Relaxed structures: SnSb2Te4

In SnSb2Te4, one Sb atom in 8 was replaced by Ti or Cd. All runs used one cell of 28 atoms, in which the atoms and the lattice relaxed.

Ti substituting for Sb in SnSb2Te4 (R-3m), 1 in 8, spin-polarized, relaxed in r2SCAN+rVV10:
{"group": "R3m", "cell": {"a": 8.624, "c": 41.926}, "sites": [["Sb", "3a", 0, 0, 0.0733], ["Sb", "9b", 0.0008, 0.5004, 0.075], ["Sb", "9b", 0.0024, 0.5012, 0.9264], ["Sn", "3a", 0, 0, 0.4979], ["Sn", "9b", 0.0022, 0.5011, 0.5013], ["Te", "3a", 0, 0, 0.2118], ["Te", "3a", 0, 0, 0.3687], ["Te", "3a", 0, 0, 0.6322], ["Te", "3a", 0, 0, 0.7889], ["Te", "9b", 0.0005, 0.5002, 0.3684], ["Te", "9b", 0.0005, 0.5003, 0.7894], ["Te", "9b", 0.0231, 0.5116, 0.6278], ["Te", "9b", 0.1746, 0.3491, 0.5474], ["Ti", "3a", 0, 0, 0.92]]}

Ti substituting for Sb in SnSb2Te4 (R-3m), 1 in 8, spin-polarized, relaxed in rVV10:
{"group": "R3m", "cell": {"a": 8.831, "c": 41.734}, "sites": [["Sb", "3a", 0, 0, 0.4287], ["Sb", "9b", 0.1673, 0.3345, 0.7605], ["Sb", "9b", 0.1675, 0.3351, 0.9051], ["Sn", "3a", 0, 0, 0.0018], ["Sn", "9b", 0.1676, 0.3353, 0.3322], ["Te", "3a", 0, 0, 0.1342], ["Te", "3a", 0, 0, 0.287], ["Te", "3a", 0, 0, 0.7121], ["Te", "3a", 0, 0, 0.8652], ["Te", "9b", 0.0001, 0.5001, 0.1343], ["Te", "9b", 0.0005, 0.5003, 0.7113], ["Te", "9b", 0.0188, 0.5094, 0.2842], ["Te", "9b", 0.1802, 0.3605, 0.2033], ["Ti", "3a", 0, 0, 0.5783]]}

Cd substituting for Sb in SnSb2Te4 (R-3m), 1 in 8, relaxed in r2SCAN+rVV10:
{"group": "R3m", "cell": {"a": 8.619, "c": 41.712}, "sites": [["Cd", "3a", 0, 0, 0.4276], ["Sb", "3a", 0, 0, 0.575], ["Sb", "9b", 0.0013, 0.5007, 0.5739], ["Sb", "9b", 0.0036, 0.5018, 0.4265], ["Sn", "3a", 0, 0, 0.0023], ["Sn", "9b", 0.0021, 0.501, 0.0002], ["Te", "3a", 0, 0, 0.1332], ["Te", "3a", 0, 0, 0.2881], ["Te", "3a", 0, 0, 0.7111], ["Te", "3a", 0, 0, 0.8673], ["Te", "9b", 0.1675, 0.335, 0.6216], ["Te", "9b", 0.1678, 0.3355, 0.4646], ["Te", "9b", 0.1678, 0.3356, 0.2003], ["Te", "9b", 0.1704, 0.3407, 0.0448]]}

Cd substituting for Sb in SnSb2Te4 (R-3m), 1 in 8, relaxed in rVV10:
{"group": "R3m", "cell": {"a": 8.83, "c": 41.786}, "sites": [["Cd", "3a", 0, 0, 0.0703], ["Sb", "3a", 0, 0, 0.9265], ["Sb", "9b", 0.1675, 0.335, 0.2611], ["Sb", "9b", 0.1683, 0.3365, 0.4054], ["Sn", "3a", 0, 0, 0.4971], ["Sn", "9b", 0.1678, 0.3356, 0.8332], ["Te", "3a", 0, 0, 0.2129], ["Te", "3a", 0, 0, 0.365], ["Te", "3a", 0, 0, 0.6349], ["Te", "3a", 0, 0, 0.788], ["Te", "9b", 0.0017, 0.5009, 0.3667], ["Te", "9b", 0.0019, 0.501, 0.2127], ["Te", "9b", 0.0023, 0.5012, 0.635], ["Te", "9b", 0.0077, 0.5038, 0.7876]]}
